Relaxed structures: MoReS2Te2

Biaxial strain was applied to MoReS2Te2 in the (001) plane. Positive strain is tensile. The atoms and the rest of the lattice relaxed, so that the only stress is the imposed one.

MoReS2Te2 (Imm2), -1.6% biaxial strain in the (001) plane, relaxed in r2SCAN (VASP):
{"group": "Imm2", "cell": {"a": 6.913, "b": 7.232, "c": 10.479}, "sites": [["Mo", "4d", 0, 0.1915, 0.9064], ["Re", "4c", 0.1969, 0, 0.0968], ["S", "4c", 0.231, 0.5, 0.3773], ["S", "4d", 0, 0.26, 0.125], ["Te", "4c", 0.2444, 0, 0.3611], ["Te", "4d", 0, 0.2525, 0.6334]]}

MoReS2Te2 (Imm2), -1.6% biaxial strain in the (001) plane, relaxed in PBEsol (VASP):
{"group": "Imm2", "cell": {"a": 6.855, "b": 7.115, "c": 10.34}, "sites": [["Mo", "4d", 0, 0.1934, 0.9055], ["Re", "4c", 0.1975, 0, 0.0969], ["S", "4c", 0.2283, 0.5, 0.3753], ["S", "4d", 0, 0.2641, 0.1267], ["Te", "4c", 0.2439, 0, 0.3627], ["Te", "4d", 0, 0.2498, 0.6329]]}

MoReS2Te2 (Imm2), -0.8% biaxial strain in the (001) plane, relaxed in r2SCAN (VASP):
{"group": "Imm2", "cell": {"a": 6.969, "b": 7.291, "c": 10.397}, "sites": [["Mo", "4d", 0, 0.1907, 0.0941], ["Re", "4c", 0.1963, 0, 0.9029], ["S", "4c", 0.2334, 0.5, 0.6243], ["S", "4d", 0, 0.2572, 0.8735], ["Te", "4c", 0.2479, 0, 0.6366], ["Te", "4d", 0, 0.2556, 0.3687]]}

MoReS2Te2 (Imm2), -0.8% biaxial strain in the (001) plane, relaxed in PBEsol (VASP):
{"group": "Imm2", "cell": {"a": 6.91, "b": 7.173, "c": 10.253}, "sites": [["Mo", "4d", 0, 0.1926, 0.095], ["Re", "4c", 0.1968, 0, 0.9028], ["S", "4c", 0.2309, 0.5, 0.6263], ["S", "4d", 0, 0.2612, 0.8717], ["Te", "4c", 0.2473, 0, 0.6347], ["Te", "4d", 0, 0.2532, 0.3694]]}

MoReS2Te2 (Imm2), +0.8% biaxial strain in the (001) plane, relaxed in r2SCAN (VASP):
{"group": "Imm2", "cell": {"a": 7.082, "b": 7.409, "c": 10.219}, "sites": [["Mo", "4d", 0, 0.3111, 0.0951], ["Re", "4c", 0.195, 0.5, 0.9022], ["S", "4c", 0.2386, 0, 0.6276], ["S", "4d", 0, 0.2484, 0.8701], ["Te", "4c", 0.245, 0, 0.1319], ["Te", "4d", 0, 0.2386, 0.3731]]}

MoReS2Te2 (Imm2), +0.8% biaxial strain in the (001) plane, relaxed in PBEsol (VASP):
{"group": "Imm2", "cell": {"a": 7.022, "b": 7.288, "c": 10.071}, "sites": [["Mo", "4d", 0, 0.191, 0.0961], ["Re", "4c", 0.1955, 0, 0.9021], ["S", "4c", 0.2362, 0.5, 0.6298], ["S", "4d", 0, 0.2554, 0.8683], ["Te", "4c", 0.2459, 0.5, 0.1298], ["Te", "4d", 0, 0.2596, 0.374]]}

MoReS2Te2 (Imm2), +1.6% biaxial strain in the (001) plane, relaxed in r2SCAN (VASP):
{"group": "Imm2", "cell": {"a": 7.138, "b": 7.468, "c": 10.106}, "sites": [["Mo", "4d", 0, 0.3119, 0.0957], ["Re", "4c", 0.1945, 0.5, 0.9016], ["S", "4c", 0.2412, 0, 0.6297], ["S", "4d", 0, 0.2513, 0.868], ["Te", "4c", 0.2406, 0, 0.129], ["Te", "4d", 0, 0.2358, 0.3759]]}

MoReS2Te2 (Imm2), +1.6% biaxial strain in the (001) plane, relaxed in PBEsol (VASP):
{"group": "Imm2", "cell": {"a": 7.077, "b": 7.346, "c": 9.945}, "sites": [["Mo", "4d", 0, 0.1901, 0.0968], ["Re", "4c", 0.1949, 0, 0.9015], ["S", "4c", 0.239, 0.5, 0.6323], ["S", "4d", 0, 0.2524, 0.8658], ["Te", "4c", 0.2415, 0.5, 0.1264], ["Te", "4d", 0, 0.2629, 0.3772]]}

MoReS2Te2 (Imm2), +1.6% biaxial strain in the (001) plane, other dimensions held, relaxed in r2SCAN (VASP):
{"group": "Imm2", "cell": {"a": 7.138, "b": 7.468, "c": 10.311}, "sites": [["Mo", "4d", 0, 0.1881, 0.0945], ["Re", "4c", 0.1944, 0, 0.9024], ["S", "4c", 0.2407, 0.5, 0.6262], ["S", "4d", 0, 0.2493, 0.8713], ["Te", "4c", 0.2436, 0.5, 0.1332], ["Te", "4d", 0, 0.2631, 0.3724]]}

MoReS2Te2 (Imm2), +1.6% biaxial strain in the (001) plane, other dimensions held, relaxed in PBEsol (VASP):
{"group": "Imm2", "cell": {"a": 7.077, "b": 7.346, "c": 10.164}, "sites": [["Mo", "4d", 0, 0.1903, 0.0956], ["Re", "4c", 0.1949, 0, 0.9023], ["S", "4c", 0.2384, 0.5, 0.6283], ["S", "4d", 0, 0.2531, 0.8695], ["Te", "4c", 0.2443, 0.5, 0.1313], ["Te", "4d", 0, 0.2615, 0.373]]}
